Pb2HgSeTe2 (P1)

This crystal was derived from Cd2HgSeTe2 (Cm; itself made from CdTe by substitution) by replacing Cd by Pb.

Our DFT code relaxed the cell in HSE06, with our DFT code's soft PAW datasets, plane waves to 420 eV, Gaussian smearing of 0.1 eV, and energies, forces and stresses corrected to twice the k-points along each axis by r2SCAN's change. A copy was also relaxed with r2SCAN (our DFT code) and the machine-learned potential MACE-MPA-0.

Computing times, on virtual CPUs of a shared AMD EPYC server
Method | k-points | One run
HSE06 (our DFT code) | 4×4×3 | 95 s on 2 CPUs
r2SCAN (our DFT code) | 10×10×7 | 5 min on 2 CPUs
r2SCAN+rVV10 (our DFT code) | 10×10×7 | 3 min on 2 CPUs
TASK (GPAW) | 10×10×7 | not given
HSE12s (our DFT code) | 4×4×3 | 86 s on 2 CPUs
MACE-MPA-0 | n/a | under 1 s on 1 CPU
One run is the wall time to compute the 6-atom cell from scratch, at fixed geometry with those k-points, plus any analysis of its bands, orbitals and charges, which differs between methods. Semilocal runs correct the energies, forces and stresses of HSE06 (our DFT code) and HSE12s (our DFT code) for a coarse k-mesh, and a single run's time leaves them out.

The cell's proportions changed by 80% as it relaxed. Spin-orbit coupling is left out of the properties listed below, though the crystal holds Hg, Pb and Te. The HSE06 k-mesh is coarse, which can put its gap about 0.05 eV off.

Property | HSE06 | r2SCAN | MACE-MPA-0
Band gap (eV) | 1.03 | 0.65 | n/a
Formation energy (eV/atom) | −0.376 | −0.395 | −0.330
Volume per atom (Å³) | 32.96 | 32.91 | 33.49
Bulk modulus (GPa) | n/a | n/a | 23
Harmonic-mean electron mass (m_e) | n/a | 0.253 | n/a

In HSE06 the gap is indirect. PBEsol in our DFT code disagrees on the band gap, giving 0.10 eV.

At 0 K, HSE06 finds no imaginary vibration at the zone centre.

The crystal is triclinic (P1). Its primitive cell in POSCAR format:
Pb2HgSeTe2
1.0
-3.2129 -1.2521 -5.7319
-2.6713 3.1117 -6.5993
7.3924 0.7662 -0.6991
Se Pb Te Hg
1 2 2 1
Direct
0.7439 0.8724 0.0627
0.4677 0.2691 0.3513
0.8406 0.5707 0.7133
0.3452 0.6172 0.7443
0.1336 0.1552 0.3771
0.9689 0.0155 0.0014

Hg has 1 Se at 2.69 and 3 Te at 2.87 to 2.89 Å.